Trigonal InGa3P3Sb from first principles

The starting structure is that of GaP (P6_3mc), with 1/4 of the P replaced by Sb and 1/4 of the Ga replaced by In in one ordered arrangement.

Structure relaxed by PBEsol in the program VASP. Also run on that structure: the hybrid HSE06 (VASP). Relaxed separately: the machine-learned potential PET-MAD-S 1.6.

Computing times, on virtual CPUs of a shared AMD EPYC server
Method | k-points | One run
PBEsol (VASP) | 7×7×2 | not given
r2SCAN (GPAW) | 7×7×2 | 1.7 min on 8 CPUs
HSE06 (VASP) | 4×4×1 | not given
PET-MAD-S 1.6 | n/a | under 1 s on 1 CPU
One run is the wall time to compute the 8-atom cell from scratch, at fixed geometry with those k-points, plus any analysis of its bands, orbitals and charges, which differs between methods.

Spin-orbit coupling is left out of the properties listed below, though the crystal holds Sb. The formation energy's elemental references include orthorhombic P.

The crystal is trigonal (P3m1). Its primitive cell in fractional coordinates:
a, b, c = 4.032, 4.032, 13.324 Å; α, β, γ = 90°, 90°, 120°
P 0 0 0.4479
P 0.6667 0.3333 0.1867
P 0.6667 0.3333 0.6801
Ga 0.6667 0.3333 0.0113
Ga 0 0 0.7323
Ga 0.6667 0.3333 0.5013
In 0 0 0.2568
Sb 0 0 0.9314

At 0 K, PBEsol finds no imaginary vibration at the zone centre.

Band gap (eV): PBEsol gives 0.00, HSE06 gives 0.22
Formation energy (eV/atom): PBEsol gives −0.212, PET-MAD-S 1.6 gives −0.341
Volume per atom (Å³): PBEsol gives 23.44, PET-MAD-S 1.6 gives 23.66
Bulk modulus (GPa): PBEsol gives 67, PET-MAD-S 1.6 gives 66

It has no band gap in PBEsol. The hybrid ωB97X in the program VASP has no result, as it failed a test of convergence. The tight-binding model GFN1-xTB has no result, as it failed a test of convergence.